Relaxed structures: LaYAl2O6

In LaYAl2O6, every Y atom was replaced by Sc, Ti, Lu or Bi. Each began in the structure of LaYAl2O6, and the atoms and the lattice relaxed within its symmetry.

LaYAl2O6 (P4/mmm), unstable to distortion according to a learned potential, relaxed in PBE (VASP):
{"group": "P4/mmm", "cell": {"a": 3.763, "c": 7.524}, "sites": [["Al", "2g", 0, 0, 0.2449], ["La", "1d", 0.5, 0.5, 0.5], ["O", "1a", 0, 0, 0], ["O", "1b", 0, 0, 0.5], ["O", "4i", 0, 0.5, 0.2429], ["Y", "1c", 0.5, 0.5, 0]]}

LaYAl2O6 (P4/mmm), unstable to distortion according to a learned potential, relaxed in LAK (VASP):
{"group": "P4/mmm", "cell": {"a": 3.758, "c": 7.52}, "sites": [["Al", "2g", 0, 0, 0.2439], ["La", "1d", 0.5, 0.5, 0.5], ["O", "1a", 0, 0, 0], ["O", "1b", 0, 0, 0.5], ["O", "4i", 0, 0.5, 0.2421], ["Y", "1c", 0.5, 0.5, 0]]}

LaLuAl2O6 (P4/mmm), unstable to distortion according to a learned potential, relaxed in PBE (VASP):
{"group": "P4/mmm", "cell": {"a": 3.754, "c": 7.503}, "sites": [["Al", "2g", 0, 0, 0.244], ["La", "1d", 0.5, 0.5, 0.5], ["Lu", "1c", 0.5, 0.5, 0], ["O", "1a", 0, 0, 0], ["O", "1b", 0, 0, 0.5], ["O", "4i", 0, 0.5, 0.2416]]}

LaBiAl2O6 (P4/mmm), unstable to distortion according to a learned potential, relaxed in LAK (VASP):
{"group": "P4/mmm", "cell": {"a": 3.799, "c": 7.589}, "sites": [["Al", "2g", 0, 0, 0.2475], ["Bi", "1c", 0.5, 0.5, 0], ["La", "1d", 0.5, 0.5, 0.5], ["O", "1a", 0, 0, 0], ["O", "1b", 0, 0, 0.5], ["O", "4i", 0, 0.5, 0.249]]}

LaScAl2O6 (P4/mmm), held on the lattice of LaYAl2O6, relaxed in PBE (VASP):
{"group": "P4/mmm", "cell": {"a": 3.763, "c": 7.524}, "sites": [["Al", "2g", 0, 0, 0.2409], ["La", "1d", 0.5, 0.5, 0.5], ["O", "1a", 0, 0, 0], ["O", "1b", 0, 0, 0.5], ["O", "4i", 0, 0.5, 0.2389], ["Sc", "1c", 0.5, 0.5, 0]]}
